Relaxed structures: W2Mo2Se3Te5

A uniaxial stress strained W2Mo2Se3Te5 along [0001]. Positive strain is tensile. The atoms and the rest of the lattice relaxed, so that the only stress is the imposed one.

W2Mo2Se3Te5 (P3m1), -2% uniaxial strain along [0001], relaxed in rev-vdW-DF2 (VASP):
{"group": "P3m1", "cell": {"a": 3.45, "c": 26.87}, "sites": [["Mo", "1b", "1/3", "2/3", 0.629], ["Mo", "1c", "2/3", "1/3", 0.3685], ["Se", "1b", "1/3", "2/3", 0.3086], ["Se", "1b", "1/3", "2/3", 0.8154], ["Se", "1b", "1/3", "2/3", 0.9369], ["Te", "1b", "1/3", "2/3", 0.4376], ["Te", "1c", "2/3", "1/3", 0.0543], ["Te", "1c", "2/3", "1/3", 0.1922], ["Te", "1c", "2/3", "1/3", 0.5605], ["Te", "1c", "2/3", "1/3", 0.6977], ["W", "1b", "1/3", "2/3", 0.1232], ["W", "1c", "2/3", "1/3", 0.8761]]}

W2Mo2Se3Te5 (P3m1), -1% uniaxial strain along [0001], relaxed in rev-vdW-DF2 (VASP):
{"group": "P3m1", "cell": {"a": 3.447, "c": 27.144}, "sites": [["Mo", "1b", "1/3", "2/3", 0.629], ["Mo", "1c", "2/3", "1/3", 0.3685], ["Se", "1b", "1/3", "2/3", 0.3091], ["Se", "1b", "1/3", "2/3", 0.8159], ["Se", "1b", "1/3", "2/3", 0.9364], ["Te", "1b", "1/3", "2/3", 0.437], ["Te", "1c", "2/3", "1/3", 0.0549], ["Te", "1c", "2/3", "1/3", 0.1917], ["Te", "1c", "2/3", "1/3", 0.561], ["Te", "1c", "2/3", "1/3", 0.6971], ["W", "1b", "1/3", "2/3", 0.1232], ["W", "1c", "2/3", "1/3", 0.8761]]}

W2Mo2Se3Te5 (P3m1), +1% uniaxial strain along [0001], relaxed in rev-vdW-DF2 (VASP):
{"group": "P3m1", "cell": {"a": 3.442, "c": 27.693}, "sites": [["Mo", "1b", "1/3", "2/3", 0.629], ["Mo", "1c", "2/3", "1/3", 0.3685], ["Se", "1b", "1/3", "2/3", 0.3101], ["Se", "1b", "1/3", "2/3", 0.817], ["Se", "1b", "1/3", "2/3", 0.9354], ["Te", "1b", "1/3", "2/3", 0.4358], ["Te", "1c", "2/3", "1/3", 0.0561], ["Te", "1c", "2/3", "1/3", 0.1906], ["Te", "1c", "2/3", "1/3", 0.5621], ["Te", "1c", "2/3", "1/3", 0.6959], ["W", "1b", "1/3", "2/3", 0.1233], ["W", "1c", "2/3", "1/3", 0.8762]]}

W2Mo2Se3Te5 (P3m1), +2% uniaxial strain along [0001], relaxed in rev-vdW-DF2 (VASP):
{"group": "P3m1", "cell": {"a": 3.44, "c": 27.967}, "sites": [["Mo", "1b", "1/3", "2/3", 0.629], ["Mo", "1c", "2/3", "1/3", 0.3685], ["Se", "1b", "1/3", "2/3", 0.3106], ["Se", "1b", "1/3", "2/3", 0.8175], ["Se", "1b", "1/3", "2/3", 0.9349], ["Te", "1b", "1/3", "2/3", 0.4353], ["Te", "1c", "2/3", "1/3", 0.0567], ["Te", "1c", "2/3", "1/3", 0.1901], ["Te", "1c", "2/3", "1/3", 0.5627], ["Te", "1c", "2/3", "1/3", 0.6953], ["W", "1b", "1/3", "2/3", 0.1234], ["W", "1c", "2/3", "1/3", 0.8762]]}

W2Mo2Se3Te5 (P3m1), +2% uniaxial strain along [0001], other dimensions held, relaxed in rev-vdW-DF2 (VASP):
{"group": "P3m1", "cell": {"a": 3.444, "c": 27.967}, "sites": [["Mo", "1b", "1/3", "2/3", 0.6291], ["Mo", "1c", "2/3", "1/3", 0.3685], ["Se", "1b", "1/3", "2/3", 0.3106], ["Se", "1b", "1/3", "2/3", 0.8175], ["Se", "1b", "1/3", "2/3", 0.9348], ["Te", "1b", "1/3", "2/3", 0.4352], ["Te", "1c", "2/3", "1/3", 0.0568], ["Te", "1c", "2/3", "1/3", 0.1899], ["Te", "1c", "2/3", "1/3", 0.5628], ["Te", "1c", "2/3", "1/3", 0.6953], ["W", "1b", "1/3", "2/3", 0.1233], ["W", "1c", "2/3", "1/3", 0.8762]]}
